Relaxed structures: Al6Ge5

In Al6Ge5, one Al atom in 24 was replaced by Si, Zn or Sn. All runs used one cell of 44 atoms, in which the atoms and the lattice relaxed.

Al6Ge5 (R-3c), relaxed in r2SCAN+rVV10:
{"group": "R-3c", "cell": {"a": 11.433, "c": 11.644}, "sites": [["Al", "36f", 0.0764, 0.2389, 0.4092], ["Ge", "12c", 0, 0, 0.1438], ["Ge", "18e", 0, 0.35, 0.25]]}

Si substituting for Al in Al6Ge5 (R-3c), 1 in 24, relaxed in r2SCAN:
44
Lattice="-0.0049 -6.5616 -7.737 5.7241 -3.3194 7.7733 -5.7722 -3.3527 7.7945" pbc="T T T"
Ge -0.012 -6.546 -6.06
Ge -0.014 -6.495 -3.585
Al 2.295 -7.285 -2.953
Si -0.429 -4.119 -3.037
Al -1.818 -8.149 -2.945
Al -2.318 -5.829 -0.867
Al 0.464 -8.971 -0.826
Al 1.813 -5.008 -0.813
Ge -0.022 -6.598 -0.227
Ge 1.986 -10.121 0.99
Ge -4.009 -6.621 1.017
Ge 2.04 -3.144 0.988
Al -0.464 -2.366 1.014
Al -3.471 -9.171 1.121
Al 3.872 -8.314 1.078
Ge -0.006 -6.61 2.245
Al 0.504 -4.227 2.823
Al 1.759 -8.277 2.855
Al -2.315 -7.362 2.869
Ge -1.985 -3.446 2.922
Ge -1.763 -9.919 2.965
Ge 3.671 -6.497 2.984
Ge 1.946 -9.76 4.907
Ge -3.754 -6.865 4.937
Al 2.176 -5.848 4.948
Al -1.878 -4.984 4.943
Ge 1.693 -3.272 4.86
Al -0.548 -9.007 5.005
Ge -0.11 -6.627 5.604
Ge 4.004 -6.613 6.729
Al 3.416 -4.057 6.662
Al 0.445 -10.874 6.779
Al -3.95 -4.964 6.76
Ge -2.047 -3.152 6.812
Ge -2.043 -10.113 6.88
Ge -0.033 -6.643 8.07
Al -1.802 -8.285 8.74
Al 2.276 -7.395 8.702
Al -0.535 -4.273 8.669
Al 0.419 -9.032 10.767
Al -2.331 -5.903 10.82
Al 1.771 -5.048 10.793
Ge -0.027 -6.671 11.434
Ge -0.033 -6.682 13.899

Si substituting for Al in Al6Ge5 (R-3c), 1 in 24, relaxed in PBEsol:
44
Lattice="-0.0082 -6.5411 -7.716 5.7051 -3.3082 7.7539 -5.752 -3.3447 7.7729" pbc="T T T"
Ge -0.016 -6.519 -6.044
Ge -0.027 -6.462 -3.562
Si -0.436 -4.104 -3.014
Al -1.801 -8.136 -2.941
Al 2.279 -7.24 -2.948
Al -2.309 -5.814 -0.876
Al 0.471 -8.943 -0.818
Al 1.794 -4.982 -0.802
Ge -0.025 -6.58 -0.226
Ge 1.98 -10.119 0.985
Ge -3.998 -6.596 1.007
Ge 2.053 -3.117 0.988
Al -0.464 -2.348 0.992
Al -3.459 -9.153 1.115
Al 3.851 -8.286 1.076
Ge -0.001 -6.587 2.253
Al 1.734 -8.276 2.849
Al 0.518 -4.21 2.806
Al -2.31 -7.326 2.856
Ge -1.974 -3.433 2.902
Ge -1.745 -9.886 2.957
Ge 3.654 -6.482 2.986
Ge 1.668 -3.252 4.841
Ge 1.937 -9.729 4.901
Ge -3.729 -6.865 4.922
Al 2.159 -5.835 4.93
Al -1.866 -4.957 4.911
Al -0.561 -8.979 4.997
Ge -0.121 -6.605 5.59
Al 3.395 -4.022 6.633
Ge 3.993 -6.581 6.707
Al -3.931 -4.968 6.734
Al 0.448 -10.846 6.773
Ge -2.047 -3.132 6.788
Ge -2.051 -10.099 6.861
Ge -0.041 -6.633 8.063
Al -0.555 -4.268 8.641
Al -1.79 -8.286 8.729
Al 2.277 -7.35 8.671
Al 0.44 -9.01 10.744
Al -2.317 -5.894 10.8
Al 1.755 -5.028 10.769
Ge -0.022 -6.659 11.408
Ge -0.026 -6.67 13.882

Si substituting for Al in Al6Ge5 (R-3c), 1 in 24, relaxed in r2SCAN+rVV10:
44
Lattice="-0.0072 -6.5434 -7.722 5.7112 -3.3106 7.7602 -5.7532 -3.343 7.7773" pbc="T T T"
Ge -0.013 -6.527 -6.047
Ge -0.016 -6.475 -3.577
Si -0.429 -4.107 -3.028
Al -1.812 -8.127 -2.94
Al 2.287 -7.261 -2.947
Al -2.313 -5.814 -0.866
Al 0.464 -8.945 -0.823
Al 1.808 -4.992 -0.81
Ge -0.023 -6.579 -0.227
Ge 1.982 -10.096 0.989
Ge -4 -6.603 1.015
Ge 2.038 -3.132 0.986
Al -0.462 -2.358 1.008
Al -3.458 -9.145 1.119
Al 3.863 -8.289 1.08
Ge -0.002 -6.59 2.241
Al 0.507 -4.213 2.816
Al 1.755 -8.255 2.851
Al -2.306 -7.338 2.862
Ge -1.977 -3.436 2.913
Ge -1.752 -9.891 2.959
Ge 3.662 -6.477 2.981
Ge 1.687 -3.262 4.85
Ge 1.944 -9.732 4.899
Ge -3.739 -6.849 4.924
Al 2.17 -5.833 4.939
Al -1.871 -4.969 4.928
Al -0.546 -8.983 4.998
Ge -0.11 -6.608 5.594
Al 3.406 -4.046 6.648
Ge 3.996 -6.595 6.716
Al -3.937 -4.954 6.743
Al 0.449 -10.846 6.768
Ge -2.04 -3.142 6.797
Ge -2.037 -10.089 6.867
Ge -0.029 -6.627 8.055
Al -0.534 -4.263 8.65
Al -1.794 -8.265 8.723
Al 2.275 -7.373 8.685
Al 0.424 -9.008 10.749
Al -2.32 -5.888 10.799
Al 1.772 -5.033 10.774
Ge -0.022 -6.653 11.412
Ge -0.028 -6.665 13.873

Zn substituting for Al in Al6Ge5 (R-3c), 1 in 24, relaxed in r2SCAN:
44
Lattice="0.0021 -6.5976 -7.7902 5.7313 -3.3062 7.7949 -5.7186 -3.2964 7.7897" pbc="T T T"
Ge 0.018 -6.59 -6.089
Ge 0.015 -6.567 -3.616
Al -1.783 -8.202 -3.014
Al 2.302 -7.357 -3.002
Zn -0.517 -4.244 -2.985
Al 0.501 -8.96 -0.891
Al -2.26 -5.812 -0.929
Al 1.793 -4.991 -0.912
Ge 0.009 -6.602 -0.251
Ge 1.996 -10.042 0.99
Al -3.419 -9.12 1.036
Ge -3.987 -6.572 0.972
Ge 1.994 -3.138 0.969
Al 3.933 -8.29 1.074
Al -0.494 -2.355 1.051
Ge 0.005 -6.606 2.221
Al -2.298 -7.34 2.834
Al 0.499 -4.237 2.84
Ge -1.733 -9.89 2.917
Al 1.819 -8.196 2.854
Ge 3.73 -6.447 2.916
Ge -1.987 -3.445 2.919
Ge 2.002 -9.766 4.871
Ge -3.717 -6.759 4.866
Al -1.792 -5.008 4.937
Ge 1.748 -3.307 4.874
Al -0.48 -8.964 4.951
Al 2.335 -5.858 4.964
Ge 0.023 -6.599 5.586
Al 0.503 -10.836 6.745
Al -3.918 -4.912 6.708
Ge -1.982 -10.046 6.818
Ge 4.002 -6.593 6.829
Al 3.436 -4.065 6.762
Ge -1.983 -3.158 6.809
Ge -0.011 -6.603 8.061
Al -1.824 -8.211 8.689
Al 2.31 -7.342 8.666
Al -0.487 -4.234 8.682
Al -2.278 -5.846 10.795
Al 1.806 -5.015 10.799
Al 0.479 -9.038 10.851
Ge 0.009 -6.639 11.416
Ge 0.008 -6.603 13.895

Zn substituting for Al in Al6Ge5 (R-3c), 1 in 24, relaxed in PBEsol:
44
Lattice="0.0021 -6.5781 -7.7695 5.7105 -3.2944 7.7725 -5.7011 -3.2865 7.769" pbc="T T T"
Ge 0.022 -6.561 -6.067
Ge 0.009 -6.513 -3.583
Al -1.762 -8.183 -3.01
Al 2.291 -7.322 -2.996
Zn -0.512 -4.198 -2.976
Al 0.51 -8.935 -0.891
Al -2.253 -5.797 -0.943
Al 1.773 -4.97 -0.907
Ge 0.003 -6.588 -0.247
Ge 1.986 -10.027 0.987
Al -3.404 -9.097 1.02
Ge -3.973 -6.542 0.961
Ge 1.997 -3.122 0.965
Al -0.495 -2.337 1.05
Al 3.918 -8.265 1.062
Ge 0.007 -6.591 2.232
Al -2.299 -7.307 2.825
Al 0.514 -4.226 2.83
Ge -1.726 -9.859 2.905
Al 1.803 -8.194 2.853
Ge 3.712 -6.436 2.916
Ge -1.979 -3.442 2.908
Ge 1.988 -9.741 4.86
Al -0.499 -8.938 4.933
Ge -3.702 -6.752 4.855
Al 2.323 -5.85 4.949
Al -1.782 -4.984 4.917
Ge 1.732 -3.295 4.86
Ge 0.016 -6.584 5.568
Al 0.503 -10.803 6.734
Al -3.914 -4.906 6.692
Al 3.413 -4.039 6.743
Ge -1.99 -10.028 6.8
Ge 4.016 -6.564 6.799
Ge -1.981 -3.141 6.784
Ge -0.015 -6.591 8.052
Al 2.315 -7.296 8.634
Al -1.814 -8.206 8.675
Al -0.506 -4.226 8.657
Al 0.488 -9.008 10.802
Al -2.276 -5.836 10.763
Al 1.79 -4.996 10.767
Ge 0.006 -6.624 11.379
Ge 0 -6.581 13.867

Zn substituting for Al in Al6Ge5 (R-3c), 1 in 24, relaxed in r2SCAN+rVV10:
44
Lattice="0.0017 -6.5809 -7.7746 5.7166 -3.2974 7.7792 -5.7036 -3.2879 7.7736" pbc="T T T"
Ge 0.018 -6.571 -6.076
Ge 0.013 -6.545 -3.607
Al -1.777 -8.181 -3.009
Al 2.295 -7.337 -2.997
Zn -0.514 -4.227 -2.98
Al 0.5 -8.938 -0.889
Al -2.253 -5.796 -0.93
Al 1.787 -4.977 -0.909
Ge 0.008 -6.586 -0.249
Ge 1.99 -10.019 0.988
Al -3.409 -9.097 1.032
Ge -3.977 -6.554 0.969
Ge 1.991 -3.128 0.966
Al -0.492 -2.348 1.049
Al 3.922 -8.269 1.071
Ge 0.006 -6.59 2.218
Al 1.814 -8.178 2.85
Al -2.293 -7.32 2.828
Al 0.5 -4.226 2.833
Ge -1.727 -9.864 2.91
Ge 3.72 -6.432 2.912
Ge -1.982 -3.438 2.913
Ge 1.996 -9.741 4.861
Al -0.481 -8.942 4.941
Ge -3.707 -6.745 4.857
Al -1.787 -4.994 4.926
Ge 1.741 -3.298 4.864
Al 2.329 -5.845 4.955
Ge 0.022 -6.583 5.575
Al 0.503 -10.807 6.732
Al -3.909 -4.902 6.693
Al 3.425 -4.052 6.747
Ge -1.98 -10.024 6.805
Ge 3.998 -6.574 6.813
Ge -1.979 -3.149 6.794
Ge -0.011 -6.588 8.046
Al 2.307 -7.319 8.647
Al -1.818 -8.194 8.672
Al -0.488 -4.223 8.664
Al 0.48 -9.015 10.826
Al -2.273 -5.831 10.772
Al 1.801 -5.002 10.777
Ge 0.008 -6.622 11.393
Ge 0.007 -6.585 13.867

Sn substituting for Al in Al6Ge5 (R-3c), 1 in 24, relaxed in r2SCAN:
44
Lattice="0.0222 -6.5917 -7.7726 5.7395 -3.336 7.7904 -5.8227 -3.3584 7.842" pbc="T T T"
Ge -0.008 -6.607 -6.147
Ge 0.056 -6.827 -3.694
Al 2.391 -7.399 -2.987
Al -1.871 -8.243 -2.938
Sn -0.465 -4.318 -2.92
Al 0.486 -8.989 -0.865
Al 1.843 -4.99 -0.868
Al -2.366 -5.878 -0.774
Ge -0.004 -6.604 -0.258
Ge 2.01 -10.09 1
Ge -4.071 -6.689 1.03
Ge 1.989 -3.127 0.962
Al -3.494 -9.242 1.146
Al 3.916 -8.299 1.092
Al -0.529 -2.396 1.056
Ge -0.003 -6.62 2.217
Al -2.299 -7.394 2.848
Al 0.464 -4.236 2.838
Al 1.798 -8.238 2.867
Ge 3.692 -6.405 2.913
Ge -2.042 -3.479 2.948
Ge -1.761 -9.967 2.976
Ge 1.987 -9.77 4.916
Ge -3.658 -6.815 4.928
Ge 1.716 -3.322 4.87
Al -0.535 -9.022 5.01
Al 2.248 -5.869 4.973
Al -1.81 -4.955 5
Ge -0.054 -6.639 5.601
Al 3.436 -4.065 6.734
Al 0.445 -10.922 6.758
Al -3.971 -4.949 6.772
Ge -2.053 -10.127 6.895
Ge 3.812 -6.638 6.944
Ge -2.06 -3.158 6.878
Ge -0.079 -6.637 8.074
Al -1.879 -8.231 8.732
Al -0.515 -4.262 8.723
Al 2.153 -7.465 8.826
Al 0.459 -9.057 10.846
Al -2.365 -5.948 10.828
Al 1.763 -5.029 10.81
Ge -0.04 -6.669 11.441
Ge -0.071 -6.711 13.915

Sn substituting for Al in Al6Ge5 (R-3c), 1 in 24, relaxed in PBEsol:
44
Lattice="0.0234 -6.5624 -7.7447 5.7184 -3.3304 7.7693 -5.8076 -3.355 7.8246" pbc="T T T"
Ge -0.018 -6.581 -6.154
Ge 0.056 -6.82 -3.695
Al 2.386 -7.349 -2.962
Al -1.866 -8.21 -2.908
Sn -0.482 -4.324 -2.893
Al 0.5 -8.954 -0.857
Al 1.838 -4.962 -0.855
Al -2.371 -5.891 -0.746
Ge 0.001 -6.577 -0.265
Ge 2.019 -10.064 1.002
Ge -4.089 -6.69 1.046
Ge 1.989 -3.098 0.964
Al -0.543 -2.394 1.03
Al 3.909 -8.246 1.1
Al -3.482 -9.241 1.163
Ge 0 -6.591 2.218
Al -2.293 -7.36 2.845
Al 0.472 -4.213 2.831
Al 1.783 -8.217 2.868
Ge 3.676 -6.366 2.916
Ge -2.041 -3.464 2.934
Ge -1.744 -9.939 2.983
Ge 1.98 -9.72 4.915
Ge -3.638 -6.816 4.928
Ge 1.701 -3.309 4.857
Al -0.55 -8.994 5.01
Al 2.232 -5.859 4.951
Al -1.803 -4.918 4.983
Ge -0.068 -6.614 5.57
Al 0.455 -10.907 6.743
Al 3.427 -4.045 6.712
Al -3.959 -4.947 6.757
Ge -2.048 -10.101 6.89
Ge 3.767 -6.636 6.922
Ge -2.059 -3.135 6.87
Ge -0.08 -6.611 8.047
Al -1.858 -8.21 8.723
Al -0.516 -4.248 8.708
Al 2.128 -7.461 8.826
Al 0.464 -9.051 10.849
Al -2.366 -5.948 10.811
Al 1.748 -5 10.784
Ge -0.036 -6.657 11.389
Ge -0.072 -6.713 13.87

Sn substituting for Al in Al6Ge5 (R-3c), 1 in 24, relaxed in r2SCAN+rVV10:
44
Lattice="0.023 -6.5719 -7.7564 5.7236 -3.328 7.7751 -5.808 -3.3502 7.8278" pbc="T T T"
Ge -0.009 -6.587 -6.136
Ge 0.056 -6.808 -3.689
Al 2.386 -7.374 -2.979
Al -1.866 -8.219 -2.93
Sn -0.466 -4.307 -2.912
Al 0.488 -8.964 -0.861
Al 1.838 -4.974 -0.864
Al -2.361 -5.865 -0.769
Ge -0.004 -6.585 -0.258
Ge 2.008 -10.064 0.998
Ge -4.065 -6.673 1.031
Ge 1.985 -3.115 0.961
Al -3.484 -9.22 1.147
Al 3.906 -8.272 1.091
Al -0.53 -2.39 1.052
Ge -0.002 -6.601 2.213
Al -2.293 -7.373 2.843
Al 0.465 -4.223 2.832
Al 1.794 -8.216 2.863
Ge 3.683 -6.385 2.911
Ge -2.038 -3.47 2.94
Ge -1.753 -9.941 2.973
Ge 1.982 -9.74 4.908
Ge -3.647 -6.801 4.922
Ge 1.708 -3.312 4.861
Al -0.536 -8.997 5.003
Al 2.24 -5.854 4.962
Al -1.806 -4.938 4.991
Ge -0.057 -6.619 5.589
Al 0.445 -10.894 6.746
Al 3.426 -4.053 6.719
Al -3.961 -4.938 6.76
Ge -2.049 -10.1 6.884
Ge 3.8 -6.622 6.928
Ge -2.056 -3.147 6.865
Ge -0.08 -6.618 8.057
Al -1.873 -8.209 8.718
Al -0.515 -4.25 8.706
Al 2.145 -7.447 8.809
Al 0.46 -9.037 10.832
Al -2.36 -5.935 10.81
Al 1.756 -5.015 10.79
Ge -0.04 -6.654 11.418
Ge -0.072 -6.697 13.886
